Relaxed structures from a DFT study of interstitial Mn in C (Fd-3m)

They can include metastable forms and reference structures, such as a clean host or a free molecule. Learned potentials proposed many of the starting structures, and made any amorphous part.

A periodic cell (C128Mn, net moment 1 μB), relaxed in HSE06:
129
Lattice="7.1195 -7.1195 0 7.1195 0 7.1195 0 -7.1195 7.1195" pbc="T T T"
C 4.904 -3.995 1.346
C 3.117 -2.24 1.325
C 1.349 -0.459 1.348
C 6.711 -5.778 1.376
C 7.561 -8.468 2.231
C 5.793 -6.676 2.238
C 4.009 -4.893 2.226
C 2.223 -3.127 2.223
C 6.675 -7.569 3.119
C 4.898 -5.784 3.118
C 8.433 -5.783 3.097
C 3.117 -4.009 3.116
C 6.671 -3.997 3.116
C 1.325 -2.242 3.116
C 4.892 -2.233 3.099
C 3.049 -0.472 3.051
C 7.559 -10.241 4.01
C 5.78 -8.453 4.003
C 9.318 -8.469 3.994
C 4.004 -6.673 4.005
C 7.556 -6.675 4.003
C 2.226 -4.893 4.011
C 5.781 -4.891 4.005
C 4 -3.116 4.001
C 4.758 -0.537 4.756
C 6.672 -9.343 4.894
C 4.893 -7.564 4.893
C 8.443 -7.568 4.892
C 3.119 -5.785 4.898
C 6.67 -5.783 4.893
C 10.109 -5.757 4.856
C 1.348 -3.996 4.904
C 4.893 -4.003 4.892
C 8.434 -3.995 4.882
C 3.1 -2.234 4.891
C 6.667 -2.22 4.895
C 7.63 -11.981 5.832
C 5.777 -10.224 5.779
C 9.342 -10.226 5.781
C 4.002 -8.454 5.78
C 7.559 -8.453 5.782
C 11.108 -8.458 5.765
C 2.238 -6.677 5.795
C 5.781 -6.674 5.781
C 9.319 -6.667 5.783
C 4.004 -4.891 5.783
C 7.555 -4.891 5.78
C 5.78 -3.112 5.78
C 6.69 -11.109 6.688
C 4.894 -9.343 6.672
C 8.459 -9.33 6.675
C 3.122 -7.569 6.675
C 6.673 -7.562 6.672
C 10.256 -7.544 6.662
C 1.378 -5.777 6.71
C 4.893 -5.784 6.669
C 8.444 -5.784 6.675
C 3.116 -3.997 6.67
C 6.67 -4.006 6.671
C 10.21 -3.989 6.682
C 4.896 -2.22 6.665
C 8.463 -2.244 6.674
C 6.757 -0.561 6.756
C 12.253 -5.883 6.872
C 7.615 -13.815 7.615
C 5.832 -11.98 7.631
C 9.354 -12.007 7.57
C 4.008 -10.24 7.56
C 7.565 -10.213 7.568
C 11.12 -10.222 7.55
C 2.23 -8.467 7.563
C 5.78 -8.452 7.56
C 12.917 -8.493 7.588
C 9.351 -8.433 7.558
C 4.002 -6.675 7.558
C 7.561 -6.67 7.562
C 11.178 -6.689 7.587
C 5.779 -4.892 7.556
C 9.344 -4.904 7.564
C 7.566 -3.13 7.567
C 10.233 -9.331 8.446
C 4.892 -7.568 8.444
C 3.099 -5.783 8.434
C 6.676 -5.784 8.445
C 4.883 -3.994 8.432
C 8.453 -11.113 8.452
C 6.674 -9.329 8.459
C 8.456 -7.553 8.455
C 12.028 -7.586 8.474
C 10.255 -5.786 8.451
C 8.456 -4.02 8.457
C 6.674 -2.245 8.462
C 9.321 -13.799 9.323
C 11.079 -12.005 9.291
C 5.78 -10.227 9.343
C 9.331 -10.218 9.332
C 12.898 -10.225 9.329
C 3.992 -8.468 9.321
C 11.125 -8.449 9.343
C 5.781 -6.666 9.321
C 9.347 -6.669 9.347
C 7.563 -4.904 9.347
C 7.567 -12.007 9.355
C 7.557 -8.433 9.352
C 4.858 -5.755 10.11
C 10.208 -11.113 10.207
C 8.446 -9.331 10.232
C 12.005 -9.328 10.218
C 10.235 -7.561 10.234
C 6.681 -3.991 10.212
C 6.663 -7.544 10.254
C 8.454 -5.786 10.253
C 12.79 -11.884 10.933
C 11.012 -13.893 11.016
C 9.289 -12.007 11.079
C 7.549 -10.222 11.122
C 11.085 -10.187 11.085
C 5.765 -8.458 11.108
C 9.342 -8.45 11.126
C 7.589 -6.691 11.177
C 11.965 -11.012 11.966
C 10.219 -9.33 12.004
C 8.476 -7.586 12.027
Mn 12.138 -12.949 12.139
C 6.874 -5.885 12.247
C 10.923 -11.879 12.789
C 9.327 -10.225 12.9
C 7.588 -8.493 12.918
C 13.232 -13.748 13.23

A periodic cell (C128Mn, net moment 1 μB), relaxed in DD-RSH-CAM:
129
Lattice="7.1195 -7.1195 0 7.1195 0 7.1195 0 -7.1195 7.1195" pbc="T T T"
C 4.906 -3.995 1.347
C 3.118 -2.239 1.324
C 1.347 -0.459 1.344
C 6.71 -5.776 1.376
C 7.56 -8.465 2.23
C 5.793 -6.677 2.238
C 4.01 -4.892 2.227
C 2.222 -3.124 2.225
C 6.675 -7.57 3.121
C 4.899 -5.786 3.117
C 8.436 -5.783 3.098
C 3.116 -4.01 3.115
C 6.671 -3.998 3.116
C 1.324 -2.239 3.117
C 4.891 -2.232 3.101
C 3.052 -0.468 3.052
C 7.558 -10.241 4.01
C 5.778 -8.454 4.003
C 9.319 -8.468 3.993
C 4.005 -6.672 4.005
C 7.556 -6.674 4.002
C 2.226 -4.892 4.011
C 5.78 -4.891 4.004
C 3.998 -3.117 4
C 4.764 -0.537 4.76
C 6.673 -9.344 4.894
C 4.895 -7.564 4.893
C 8.443 -7.569 4.891
C 3.119 -5.785 4.897
C 6.67 -5.784 4.892
C 10.107 -5.757 4.856
C 1.348 -3.995 4.905
C 4.893 -4.003 4.892
C 8.431 -3.995 4.883
C 3.101 -2.232 4.892
C 6.666 -2.22 4.896
C 7.629 -11.982 5.83
C 5.777 -10.223 5.779
C 9.344 -10.227 5.78
C 4.002 -8.453 5.78
C 7.558 -8.451 5.782
C 11.108 -8.457 5.765
C 2.237 -6.677 5.794
C 5.78 -6.672 5.782
C 9.319 -6.668 5.783
C 4.003 -4.891 5.782
C 7.554 -4.893 5.781
C 5.779 -3.112 5.78
C 6.69 -11.109 6.688
C 4.894 -9.343 6.673
C 8.46 -9.331 6.671
C 3.121 -7.57 6.673
C 6.671 -7.562 6.672
C 10.255 -7.545 6.663
C 1.377 -5.778 6.71
C 4.893 -5.783 6.67
C 8.446 -5.785 6.676
C 3.118 -3.998 6.671
C 6.672 -4.005 6.67
C 10.209 -3.989 6.682
C 4.898 -2.219 6.665
C 8.462 -2.244 6.673
C 6.755 -0.56 6.754
C 12.249 -5.882 6.872
C 11.121 -10.221 7.549
C 7.611 -13.813 7.614
C 5.83 -11.981 7.629
C 9.354 -12.008 7.57
C 4.008 -10.24 7.561
C 7.567 -10.212 7.567
C 2.229 -8.466 7.562
C 5.779 -8.451 7.561
C 12.916 -8.49 7.59
C 9.348 -8.435 7.558
C 4.001 -6.674 7.556
C 7.56 -6.67 7.561
C 11.177 -6.689 7.587
C 5.781 -4.892 7.556
C 9.344 -4.903 7.565
C 7.566 -3.131 7.568
C 10.235 -9.332 8.445
C 4.891 -7.567 8.443
C 3.1 -5.783 8.435
C 6.676 -5.785 8.445
C 4.885 -3.995 8.431
C 8.453 -11.115 8.452
C 6.673 -9.332 8.458
C 8.457 -7.553 8.455
C 12.025 -7.586 8.476
C 10.256 -5.786 8.452
C 8.459 -4.019 8.458
C 6.675 -2.245 8.461
C 9.319 -13.8 9.321
C 11.081 -12.004 9.292
C 5.778 -10.226 9.345
C 9.329 -10.217 9.331
C 12.898 -10.226 9.328
C 3.991 -8.467 9.321
C 11.125 -8.451 9.345
C 7.557 -8.436 9.349
C 5.782 -6.667 9.322
C 9.347 -6.669 9.348
C 7.563 -4.903 9.346
C 7.568 -12.008 9.356
C 4.859 -5.757 10.109
C 10.208 -11.113 10.206
C 8.446 -9.331 10.233
C 12.005 -9.332 10.219
C 10.236 -7.561 10.234
C 6.682 -3.992 10.212
C 6.666 -7.546 10.254
C 8.455 -5.786 10.253
C 12.796 -11.888 10.938
C 11.014 -13.891 11.019
C 9.289 -12.004 11.081
C 7.547 -10.222 11.121
C 11.085 -10.19 11.087
C 5.764 -8.458 11.107
C 9.344 -8.451 11.126
C 7.59 -6.69 11.178
C 11.964 -11.013 11.966
C 10.22 -9.33 12.005
C 8.478 -7.586 12.024
Mn 12.136 -12.942 12.141
C 6.874 -5.883 12.241
C 10.924 -11.881 12.794
C 9.326 -10.225 12.9
C 7.588 -8.491 12.916
C 13.229 -13.746 13.227
